Relaxed structures: NaAuO2

In NaAuO2, one Na atom in 8 was replaced by Li or K. All runs used one cell of 32 atoms, in which the atoms and the lattice relaxed.

NaAuO2 (P21/m), relaxed in PBEsol (VASP):
{"group": "P2_1/m", "cell": {"a": 3.599, "b": 5.887, "c": 5.893, "beta": 107.77}, "sites": [["Au", "2e", 0.0034, 0.75, 0.0067], ["Na", "2e", 0.285, 0.75, 0.5703], ["O", "4f", 0.1212, 0.0067, 0.2422]]}

Li substituting for Na in NaAuO2 (P21/m), 1 in 8, relaxed in PBEsol (VASP):
32
Lattice="-5.3342 -5.5732 0 -1.7841 5.5798 -5.8713 1.7841 -5.5798 -5.8713" pbc="T T T"
Au -5.252 -5.596 -10.275
Li -3.601 -3.192 -10.275
O -5.222 -4.185 -8.862
O -1.855 -4.221 -8.845
O -3.537 -1.39 -8.781
O 0.042 -1.345 -8.769
Na -1.79 -2.401 -7.352
Na -3.552 -7.978 -7.335
Au -1.798 -5.554 -7.334
Au -5.304 -5.516 -7.346
Na -5.336 -2.398 -7.343
Au -3.582 0.026 -7.344
O -1.753 -6.97 -5.897
O -3.598 -1.363 -5.91
O -0.041 -1.344 -5.921
O -1.742 4.235 -5.909
O -3.437 -9.764 -5.816
O -5.348 -4.204 -5.83
O -1.755 -4.232 -5.828
O -3.639 1.359 -5.833
Au -1.749 -5.635 -4.403
Na -3.548 -3.185 -4.403
Na 0.043 -3.178 -4.403
Au -3.627 -0.038 -4.403
Au -0.034 -0.029 -4.403
Na -1.828 2.411 -4.403
O -5.348 -4.204 -2.977
O -1.755 -4.232 -2.979
O -3.598 -1.363 -2.897
O -0.041 -1.344 -2.886
Au -5.304 -5.516 -1.461
Na -1.79 -2.401 -1.455

K substituting for Na in NaAuO2 (P21/m), 1 in 8, relaxed in PBEsol (VASP):
32
Lattice="-5.576 -5.6477 0 -1.8577 5.6467 -5.899 1.8577 -5.6467 -5.899" pbc="T T T"
K -3.704 -3.331 -10.323
Au -0.202 -0.048 -10.323
O -5.799 -4.311 -8.874
O -1.612 -4.3 -8.882
O -0.13 -1.361 -8.803
O -3.82 -1.332 -8.788
Au -1.79 -5.606 -7.378
Na -5.609 -2.392 -7.407
Na -1.83 -2.439 -7.359
Au -3.648 0.041 -7.369
Au -0.07 0.034 -7.366
Na -3.751 -8.039 -7.341
O -1.962 -6.979 -5.959
O -3.942 -9.958 -5.873
O -5.54 -4.274 -5.868
O -1.894 -4.287 -5.863
O -3.575 -1.362 -5.938
O 0.065 -1.349 -5.927
O -3.47 1.347 -5.865
O -1.988 4.285 -5.944
Au -5.516 -5.666 -4.424
Au -1.936 -5.679 -4.424
Na -3.712 -3.217 -4.424
Na -0.098 -3.208 -4.424
Au -3.497 -0.044 -4.424
Na -1.767 2.437 -4.424
O -5.54 -4.274 -2.98
O -1.894 -4.287 -2.985
O -3.575 -1.362 -2.91
O 0.065 -1.349 -2.922
Na -1.83 -2.439 -1.49
Au -0.07 0.034 -1.483
